Relaxed structures: MnFe2Co3

Films of MnFe2Co3 were cut with (010) or (100) faces. Each has the bulk's composition, and bare surfaces. Indices refer to the conventional cell of the ordered crystal (Cmmm). The in-plane lattice was held at the bulk's, and all atoms relaxed.

MnFe2Co3 (Cmmm), spin-polarized, relaxed in r2SCAN:
{"group": "Cmmm", "cell": {"a": 2.857, "b": 4.073, "c": 11.978}, "sites": [["Co", "2a", 0, 0, 0], ["Co", "4k", 0, 0, 0.3297], ["Fe", "4l", 0, 0.5, 0.1655], ["Mn", "2c", 0, 0.5, 0.5]]}

The (010) surface of MnFe2Co3 (Cmmm), 12.0 Å film, spin-polarized, relaxed in r2SCAN:
36
Lattice="11.9782 0 0 0 2.8566 0 0 0 22.9882" pbc="T T F"
Mn 5.989 0 5.842
Fe 1.974 0 6.393
Fe 10.004 0 6.393
Co 0 1.428 6.61
Co 3.935 1.428 6.597
Co 8.043 1.428 6.597
Mn 5.989 1.428 8.186
Co 0 0 8.497
Co 3.931 0 8.488
Co 8.047 0 8.488
Fe 1.974 1.428 8.456
Fe 10.004 1.428 8.456
Mn 5.989 0 10.406
Fe 1.977 0 10.489
Fe 10.001 0 10.489
Co 0 1.428 10.497
Co 3.945 1.428 10.492
Co 8.033 1.428 10.492
Co 0 0 12.492
Co 3.945 0 12.496
Co 8.033 0 12.496
Fe 1.977 1.428 12.5
Fe 10.001 1.428 12.5
Mn 5.989 1.428 12.582
Fe 1.974 0 14.532
Fe 10.004 0 14.532
Co 0 1.428 14.492
Co 3.931 1.428 14.5
Co 8.047 1.428 14.5
Mn 5.989 0 14.803
Co 0 0 16.378
Co 3.935 0 16.391
Co 8.043 0 16.391
Fe 1.974 1.428 16.595
Fe 10.004 1.428 16.595
Mn 5.989 1.428 17.146

The (010) surface of MnFe2Co3 (Cmmm), 12.0 Å film, spin-polarized, relaxed in PBEsol:
36
Lattice="11.8875 0 0 0 2.7516 0 0 0 22.9882" pbc="T T F"
Mn 5.944 0 6.325
Fe 1.971 0 6.443
Fe 9.916 0 6.443
Co 0 1.376 6.601
Co 3.928 1.376 6.605
Co 7.96 1.376 6.605
Co 0 0 8.502
Co 3.963 0 8.499
Co 7.925 0 8.499
Fe 1.98 1.376 8.481
Mn 5.944 1.376 8.489
Fe 9.908 1.376 8.481
Fe 1.978 0 10.484
Mn 5.944 0 10.492
Fe 9.909 0 10.484
Co 0 1.376 10.503
Co 3.956 1.376 10.505
Co 7.932 1.376 10.505
Co 0 0 12.485
Co 3.956 0 12.483
Co 7.932 0 12.483
Fe 1.978 1.376 12.505
Mn 5.944 1.376 12.497
Fe 9.909 1.376 12.505
Fe 1.98 0 14.507
Mn 5.944 0 14.5
Fe 9.908 0 14.507
Co 0 1.376 14.487
Co 3.963 1.376 14.489
Co 7.925 1.376 14.489
Co 0 0 16.387
Co 3.928 0 16.383
Co 7.96 0 16.383
Fe 1.971 1.376 16.545
Fe 9.916 1.376 16.545
Mn 5.944 1.376 16.663

The (100) surface of MnFe2Co3 (Cmmm), 8.3 Å film, spin-polarized, relaxed in r2SCAN:
36
Lattice="11.9782 0 0 0 4.0728 0 0 0 19.879" pbc="T T F"
Mn 5.989 0 6.04
Fe 1.899 0 6.414
Fe 10.08 0 6.414
Co 3.905 2.036 6.494
Co 8.073 2.036 6.494
Co 0 2.036 6.553
Co 3.964 0 7.691
Co 8.014 0 7.691
Mn 5.989 2.036 7.715
Co 0 0 7.822
Fe 1.978 2.036 7.812
Fe 10.001 2.036 7.812
Fe 2.016 0 9.236
Mn 5.989 0 9.212
Fe 9.962 0 9.236
Co 3.975 2.036 9.244
Co 8.003 2.036 9.244
Co 0 2.036 9.278
Co 0 0 10.601
Co 3.975 0 10.635
Co 8.003 0 10.635
Fe 2.016 2.036 10.643
Fe 9.962 2.036 10.643
Mn 5.989 2.036 10.667
Fe 1.978 0 12.067
Fe 10.001 0 12.067
Co 0 2.036 12.057
Mn 5.989 0 12.164
Co 3.964 2.036 12.188
Co 8.014 2.036 12.188
Co 0 0 13.326
Co 3.905 0 13.385
Co 8.073 0 13.385
Fe 1.899 2.036 13.465
Fe 10.08 2.036 13.465
Mn 5.989 2.036 13.839

The (100) surface of MnFe2Co3 (Cmmm), 8.3 Å film, spin-polarized, relaxed in PBEsol:
36
Lattice="11.8875 0 0 0 3.9953 0 0 0 19.879" pbc="T T F"
Mn 5.944 0 6.336
Fe 1.931 0 6.498
Fe 9.956 0 6.498
Co 0 1.998 6.589
Co 4.031 1.998 6.657
Co 7.856 1.998 6.657
Co 0 0 7.825
Co 3.921 0 7.812
Co 7.967 0 7.812
Fe 1.976 1.998 7.832
Fe 9.911 1.998 7.832
Mn 5.944 1.998 7.928
Mn 5.944 0 9.2
Fe 1.98 0 9.256
Fe 9.908 0 9.256
Co 0 1.998 9.263
Co 3.954 1.998 9.275
Co 7.934 1.998 9.275
Co 0 0 10.616
Co 3.954 0 10.604
Co 7.934 0 10.604
Fe 1.98 1.998 10.623
Fe 9.908 1.998 10.623
Mn 5.944 1.998 10.679
Fe 1.976 0 12.047
Mn 5.944 0 11.951
Fe 9.911 0 12.047
Co 0 1.998 12.054
Co 3.921 1.998 12.067
Co 7.967 1.998 12.067
Co 4.031 0 13.222
Co 7.856 0 13.222
Co 0 0 13.29
Fe 1.931 1.998 13.381
Fe 9.956 1.998 13.381
Mn 5.944 1.998 13.543
